Crystal record: CrMoNi6 (Pmm2)

This crystal was modelled from MoNi3 (Pmmn) by making a 1 + 1 superlattice of Mo and Cr (010) planes.

Method
VASP relaxed the cell in PBE, with PBE PAW potentials (Cr_pv, Ni, Mo_sv), a 500 eV cutoff, Gaussian smearing of 0.1 eV. That geometry also served for r2SCAN (VASP). A copy was also relaxed with the machine-learned potential MACE-MPA-0.

Computing times, on virtual CPUs of a shared server
Method | k-points | One run
PBE (VASP) | 8×8×7 | 3.4 min on 6 CPUs
r2SCAN (VASP) | 8×8×7 | 4.7 min on 12 CPUs
MACE-MPA-0 | n/a | under 1 s on 1 CPU
One run is the wall time to compute the 8-atom cell from scratch, at fixed geometry with those k-points, plus any analysis of its bands, orbitals and charges, which differs between methods.

The density of states is a broadened average over interpolated bands, and can be 20% or more from the value at the Fermi level itself. The spins were started parallel, and another order may lie lower.

Structure
The crystal is orthorhombic (Pmm2). Its primitive cell in POSCAR format:
CrMoNi6
1.0
0 -4.1623 0
-4.4054 0 0
0 0 -5.026
Ni Cr Mo
6 1 1
Direct
0.5 0.8389 0.2537
0 0.1629 0.2541
0.5 0.3314 0
0 0.6628 0.5
0 0.1629 0.7459
0.5 0.8389 0.7463
0.5 0.3443 0.5
0 0.6578 0

Properties
Property | PBE | MACE-MPA-0 | r2SCAN
Formation energy (eV/atom) | −0.049 | −0.047 | n/a
Spin moment per atom (μB) | 0.22 | n/a | 0.33
Volume per atom (Å³) | 11.52 | 11.59 | n/a
Bulk modulus (GPa) | n/a | 214 | n/a
Density of states within 0.4 eV of E_F (states/eV per atom) | 1.07 | n/a | 1.00

It has no band gap in PBE, and the states at the Fermi level are mainly Ni d and Cr d.

Stability
At 0 K, MACE-MPA-0 finds no imaginary vibration in a supercell of 64 atoms.